Zn2CdTeO6 (R3)

This crystal was built from Mg2CdTeO6 (R3) by replacing Mg by Zn.

Method
The geometry is from r2SCAN (our DFT code, 500 eV cutoff) under symmetry constraints. Single-point runs followed with the hybrid HSE06 (our DFT code) and RPA@r2SCAN (VASP). Values from PBEsol (our DFT code) follow a separate relaxation.

Computing times, on virtual CPUs of a shared AMD EPYC server
Method | k-points | One run
r2SCAN (our DFT code) | 6×6×6 | 54 s on 1 CPU
PBEsol (our DFT code) | 6×6×6 | 35 s on 1 CPU
r2SCAN-L (VASP) | 6×6×6 | not given
r2SCAN+D4 (our DFT code) | 6×6×6 | 34 s on 1 CPU
DD-PBE0 (our DFT code) | 3×3×3 | 43 s on 1 CPU
HSE06 (our DFT code) | 3×3×3 | 41 s on 1 CPU
RPA@r2SCAN (VASP) | n/a | not given
One run is the wall time to compute the 10-atom cell from scratch, at fixed geometry with those k-points, plus any analysis of its bands, orbitals and charges, which differs between methods. One run of DD-PBE0 (our DFT code) leaves out the run for its permittivity. Semilocal runs correct the energies, forces and stresses of HSE06 (our DFT code) for a coarse k-mesh, and a single run's time leaves them out. The RPA's time for a cell covers about twenty starts of its program, on the primitive cell and several k-meshes, which count as one run.

Spin-orbit coupling is left out of the properties listed below, though the crystal holds Te. The RPA's numerical error is about 5 meV per atom in a crystal with a clear gap and 15 in one without, or at times three times that, so it doesn't resolve smaller differences. The HSE06 k-mesh is coarse, which can put its gap about 0.05 eV off.

Properties
Property | Method and value
Band gap (eV) | r2SCAN gives 1.70, HSE06 gives 2.87, PBEsol gives 0.97
Formation energy (eV/atom) | r2SCAN gives −1.390, PBEsol gives −1.257, RPA@r2SCAN gives −1.457
Volume per atom (Å³) | r2SCAN gives 11.59, PBEsol gives 11.57
Mean static permittivity | r2SCAN gives 14.9
Bulk modulus (GPa) | PBEsol gives 151
Harmonic-mean electron mass (m_e) | r2SCAN gives 0.242, HSE06 gives 0.260, PBEsol gives 0.207

In r2SCAN the gap is indirect; the valence edge is mainly O p.

Stability
At 0 K, r2SCAN finds no imaginary vibration at the zone centre.

Structure
The crystal is trigonal (R3). Its primitive cell in extended XYZ format, in Å:
10
Lattice="2.6556 1.5332 4.7437 -2.6556 1.5332 4.7437 0 -3.0664 4.7437" pbc="T T T"
O 1.877 0.06 8.14
O -0.887 -1.656 8.14
O -0.991 1.596 8.14
O -1.497 0.106 5.612
O 0.841 1.244 5.612
O 0.657 -1.35 5.612
Zn 0 0 0.125
Zn 0 0 7.4
Cd 0 0 11.268
Te 0 0 4.377

Zn has 6 O at 1.98 to 2.33 Å; Cd has 6 O at 2.20 to 2.40 Å; Te has 6 O at 1.93 to 1.94 Å.